Relaxed structures: Ca3VN3

In Ca3VN3, one V atom in 4 was replaced by Ti, Co or Sn. All runs used one cell of 28 atoms, in which the atoms and the lattice relaxed.

Ti substituting for V in Ca3VN3 (Cmcm), 1 in 4, spin-polarized, relaxed in r2SCAN:
{"group": "Imm2", "cell": {"a": 8.565, "b": 10.081, "c": 10.372}, "sites": [["Ca", "2a", 0, 0, 0.1092], ["Ca", "2b", 0, 0.5, 0.1092], ["Ca", "4c", 0.2147, 0.5, 0.3845], ["Ca", "4c", 0.2156, 0, 0.385], ["Ca", "4d", 0, 0.2501, 0.8951], ["Ca", "8e", 0.2189, 0.2507, 0.6144], ["N", "2a", 0, 0, 0.8774], ["N", "2b", 0, 0.5, 0.8713], ["N", "4c", 0.1911, 0.5, 0.6244], ["N", "4c", 0.2026, 0, 0.6202], ["N", "4d", 0, 0.2482, 0.1286], ["N", "8e", 0.1923, 0.2508, 0.3755], ["Ti", "2a", 0, 0, 0.6935], ["V", "2b", 0, 0.5, 0.6972], ["V", "4d", 0, 0.2496, 0.3036]]}

Ti substituting for V in Ca3VN3 (Cmcm), 1 in 4, spin-polarized, relaxed in PBEsol (doubtful):
{"group": "Imm2", "cell": {"a": 8.52, "b": 9.978, "c": 10.324}, "sites": [["Ca", "2a", 0, 0, 0.1085], ["Ca", "2b", 0, 0.5, 0.1086], ["Ca", "4c", 0.2159, 0.5, 0.3842], ["Ca", "4c", 0.2161, 0, 0.3859], ["Ca", "4d", 0, 0.2491, 0.8939], ["Ca", "8e", 0.2171, 0.2495, 0.6147], ["N", "2a", 0, 0, 0.8777], ["N", "2b", 0, 0.5, 0.8707], ["N", "4c", 0.1916, 0.5, 0.624], ["N", "4c", 0.2045, 0, 0.6199], ["N", "4d", 0, 0.248, 0.1296], ["N", "8e", 0.1921, 0.2506, 0.3758], ["Ti", "2a", 0, 0, 0.6929], ["V", "2b", 0, 0.5, 0.6966], ["V", "4d", 0, 0.2494, 0.3039]]}

Ti substituting for V in Ca3VN3 (Cmcm), 1 in 4, spin-polarized, relaxed in r2SCAN+rVV10:
{"group": "Imm2", "cell": {"a": 8.543, "b": 10.052, "c": 10.334}, "sites": [["Ca", "2a", 0, 0, 0.1093], ["Ca", "2b", 0, 0.5, 0.1093], ["Ca", "4c", 0.2147, 0.5, 0.3843], ["Ca", "4c", 0.2156, 0, 0.3848], ["Ca", "4d", 0, 0.2501, 0.895], ["Ca", "8e", 0.2188, 0.2507, 0.6145], ["N", "2a", 0, 0, 0.8775], ["N", "2b", 0, 0.5, 0.8713], ["N", "4c", 0.1918, 0.5, 0.6244], ["N", "4c", 0.2033, 0, 0.6202], ["N", "4d", 0, 0.2482, 0.1286], ["N", "8e", 0.193, 0.2507, 0.3755], ["Ti", "2a", 0, 0, 0.6932], ["V", "2b", 0, 0.5, 0.6968], ["V", "4d", 0, 0.2496, 0.3039]]}

Ti substituting for V in Ca3VN3 (Cmcm), 1 in 4, spin-polarized, relaxed in HSE06:
{"group": "Imm2", "cell": {"a": 8.553, "b": 10.083, "c": 10.363}, "sites": [["Ca", "2a", 0, 0, 0.1088], ["Ca", "2b", 0, 0.5, 0.1089], ["Ca", "4c", 0.2147, 0.5, 0.3845], ["Ca", "4c", 0.2157, 0, 0.385], ["Ca", "4d", 0, 0.2504, 0.8953], ["Ca", "8e", 0.219, 0.2511, 0.6144], ["N", "2a", 0, 0, 0.8772], ["N", "2b", 0, 0.5, 0.8712], ["N", "4c", 0.1901, 0.5, 0.6248], ["N", "4c", 0.2016, 0, 0.6206], ["N", "4d", 0, 0.2481, 0.1286], ["N", "8e", 0.1913, 0.2508, 0.3752], ["Ti", "2a", 0, 0, 0.6939], ["V", "2b", 0, 0.5, 0.6975], ["V", "4d", 0, 0.2496, 0.3033]]}

Co substituting for V in Ca3VN3 (Cmcm), 1 in 4, spin-polarized, relaxed in r2SCAN:
{"group": "Imm2", "cell": {"a": 8.497, "b": 10.038, "c": 10.299}, "sites": [["Ca", "2a", 0, 0, 0.1083], ["Ca", "2b", 0, 0.5, 0.1084], ["Ca", "4c", 0.2143, 0, 0.3855], ["Ca", "4c", 0.2191, 0.5, 0.3793], ["Ca", "4d", 0, 0.2475, 0.8928], ["Ca", "8e", 0.2155, 0.2491, 0.6149], ["Co", "2a", 0, 0, 0.6951], ["N", "2a", 0, 0, 0.8772], ["N", "2b", 0, 0.5, 0.8727], ["N", "4c", 0.1922, 0.5, 0.6242], ["N", "4c", 0.1992, 0, 0.6277], ["N", "4d", 0, 0.2498, 0.1272], ["N", "8e", 0.1935, 0.2497, 0.3755], ["V", "2b", 0, 0.5, 0.6972], ["V", "4d", 0, 0.2497, 0.303]]}

Co substituting for V in Ca3VN3 (Cmcm), 1 in 4, spin-polarized, relaxed in PBEsol (doubtful):
{"group": "Imm2", "cell": {"a": 8.439, "b": 9.99, "c": 10.139}, "sites": [["Ca", "2a", 0, 0, 0.1038], ["Ca", "2b", 0, 0.5, 0.1094], ["Ca", "4c", 0.214, 0, 0.3842], ["Ca", "4c", 0.2189, 0.5, 0.3788], ["Ca", "4d", 0, 0.2463, 0.8895], ["Ca", "8e", 0.2142, 0.2492, 0.6156], ["Co", "2a", 0, 0, 0.6934], ["N", "2a", 0, 0, 0.8757], ["N", "2b", 0, 0.5, 0.8736], ["N", "4c", 0.1938, 0.5, 0.6241], ["N", "4c", 0.1978, 0, 0.6355], ["N", "4d", 0, 0.2507, 0.1261], ["N", "8e", 0.1946, 0.2479, 0.3758], ["V", "2b", 0, 0.5, 0.6964], ["V", "4d", 0, 0.249, 0.3031]]}

Co substituting for V in Ca3VN3 (Cmcm), 1 in 4, spin-polarized, relaxed in r2SCAN+rVV10:
{"group": "Imm2", "cell": {"a": 8.472, "b": 10.011, "c": 10.26}, "sites": [["Ca", "2a", 0, 0, 0.1084], ["Ca", "2b", 0, 0.5, 0.1085], ["Ca", "4c", 0.2141, 0, 0.3855], ["Ca", "4c", 0.2189, 0.5, 0.3793], ["Ca", "4d", 0, 0.2476, 0.8926], ["Ca", "8e", 0.2153, 0.249, 0.6151], ["Co", "2a", 0, 0, 0.6947], ["N", "2a", 0, 0, 0.8769], ["N", "2b", 0, 0.5, 0.8727], ["N", "4c", 0.193, 0.5, 0.6241], ["N", "4c", 0.1999, 0, 0.6277], ["N", "4d", 0, 0.2497, 0.1271], ["N", "8e", 0.1942, 0.2497, 0.3756], ["V", "2b", 0, 0.5, 0.6968], ["V", "4d", 0, 0.2497, 0.3033]]}

Co substituting for V in Ca3VN3 (Cmcm), 1 in 4, spin-polarized, relaxed in HSE06 (doubtful):
{"group": "Imm2", "cell": {"a": 8.516, "b": 10.046, "c": 10.212}, "sites": [["Ca", "2a", 0, 0, 0.1036], ["Ca", "2b", 0, 0.5, 0.1094], ["Ca", "4c", 0.2155, 0, 0.3844], ["Ca", "4c", 0.219, 0.5, 0.3789], ["Ca", "4d", 0, 0.2463, 0.8909], ["Ca", "8e", 0.2162, 0.2494, 0.6156], ["Co", "2a", 0, 0, 0.6906], ["N", "2a", 0, 0, 0.8751], ["N", "2b", 0, 0.5, 0.8736], ["N", "4c", 0.1913, 0.5, 0.6249], ["N", "4c", 0.1978, 0, 0.6346], ["N", "4d", 0, 0.2497, 0.1266], ["N", "8e", 0.1923, 0.2483, 0.3754], ["V", "2b", 0, 0.5, 0.6973], ["V", "4d", 0, 0.2485, 0.303]]}

Sn substituting for V in Ca3VN3 (Cmcm), 1 in 4, spin-polarized, relaxed in r2SCAN:
28
Lattice="4.324 -5.1796 5.036 4.324 5.1804 5.0369 -4.324 5.1804 5.0369" pbc="T T T"
Ca 2.424 -1.224 3.788
Ca -0.006 1.139 3.785
N 2.402 1.231 3.849
N 4.318 -3.839 6.279
V 4.318 -2.028 6.3
N 2.659 -1.297 6.319
Ca 2.408 1.191 6.307
N -0.006 1.348 6.345
V -0.006 3.16 6.319
N -1.663 3.895 6.295
N 1.65 3.895 6.295
Ca 4.318 4.091 6.277
Ca -1.926 6.365 6.257
Ca 1.914 6.365 6.257
Sn -0.006 7.092 8.608
Ca 2.447 -1.204 8.828
Ca 6.188 -1.204 8.828
Ca -0.006 1.137 8.816
N 2.674 1.301 8.829
N 5.961 1.301 8.829
V 4.318 2.039 8.774
N 4.318 3.84 8.825
Ca 1.888 3.956 8.825
N 1.91 6.411 8.886
Ca 4.318 4.102 11.333
Ca 1.904 6.372 11.344
N 1.653 3.883 11.356
N 4.318 4.01 13.892

Sn substituting for V in Ca3VN3 (Cmcm), 1 in 4, spin-polarized, relaxed in PBEsol:
28
Lattice="4.3031 -5.1417 4.9949 4.3031 5.1435 4.9967 -4.3031 5.1435 4.9967" pbc="T T T"
Ca 2.405 -1.199 3.762
Ca -0.006 1.127 3.754
N 2.359 1.221 3.842
N 4.297 -3.803 6.227
Ca 2.404 1.192 6.248
N -1.659 3.865 6.25
N 1.646 3.865 6.25
Ca 4.297 4.054 6.218
Ca -1.914 6.319 6.205
Ca 1.902 6.319 6.205
V 4.297 -2.008 6.251
N 2.645 -1.285 6.269
N -0.006 1.35 6.311
V -0.006 3.144 6.273
Sn -0.006 7.024 8.456
Ca -0.006 1.126 8.746
V 4.297 2.018 8.7
Ca 2.414 -1.209 8.758
Ca 6.18 -1.209 8.758
N 2.656 1.288 8.762
N 5.938 1.288 8.762
N 4.297 3.809 8.753
Ca 1.886 3.944 8.758
N 1.932 6.364 8.838
Ca 4.297 4.068 11.245
Ca 1.887 6.335 11.244
N 1.645 3.858 11.266
N 4.297 3.998 13.793

Sn substituting for V in Ca3VN3 (Cmcm), 1 in 4, spin-polarized, relaxed in r2SCAN+rVV10:
28
Lattice="4.3143 -5.1585 5.0261 4.3143 5.1584 5.026 -4.3143 5.1584 5.026" pbc="T T T"
Ca 2.419 -1.222 3.781
Ca -0.006 1.135 3.777
N 2.393 1.228 3.84
Ca -1.923 6.338 6.245
Ca 1.911 6.338 6.245
N 4.308 -3.824 6.268
V 4.308 -2.015 6.286
N 2.647 -1.289 6.306
Ca 2.404 1.189 6.293
N -0.006 1.343 6.331
V -0.006 3.151 6.306
N -1.666 3.878 6.284
N 1.654 3.878 6.284
Ca 4.308 4.072 6.261
Sn -0.006 7.057 8.586
Ca 2.442 -1.205 8.808
Ca 6.175 -1.205 8.808
Ca -0.006 1.136 8.798
N 2.663 1.293 8.811
N 5.953 1.293 8.811
V 4.308 2.026 8.758
N 4.308 3.823 8.807
Ca 1.883 3.937 8.807
N 1.909 6.386 8.866
N 1.655 3.869 11.332
Ca 4.308 4.084 11.311
Ca 1.898 6.348 11.319
N 4.308 3.99 13.863

Sn substituting for V in Ca3VN3 (Cmcm), 1 in 4, spin-polarized, relaxed in HSE06:
28
Lattice="4.3132 -5.1781 5.0395 4.3132 5.1791 5.0405 -4.3132 5.1791 5.0405" pbc="T T T"
Ca 2.417 -1.224 3.79
Ca -0.006 1.138 3.788
N 2.414 1.229 3.857
N 4.307 -3.837 6.281
V 4.307 -2.033 6.305
N 2.658 -1.303 6.327
Ca 2.399 1.187 6.318
V -0.006 3.156 6.324
N -1.649 3.895 6.298
N 1.637 3.895 6.298
Ca 4.307 4.097 6.288
Ca -1.919 6.364 6.254
Ca 1.907 6.364 6.254
N -0.006 1.349 6.35
Sn -0.006 7.101 8.612
Ca 2.443 -1.2 8.836
Ca 6.171 -1.2 8.836
Ca -0.006 1.13 8.822
N 2.676 1.305 8.834
N 5.938 1.305 8.834
V 4.307 2.044 8.767
N 4.307 3.839 8.831
Ca 1.884 3.955 8.83
N 1.887 6.408 8.898
Ca 4.307 4.102 11.335
N 1.643 3.876 11.367
Ca 1.902 6.366 11.358
N 4.307 4.002 13.906
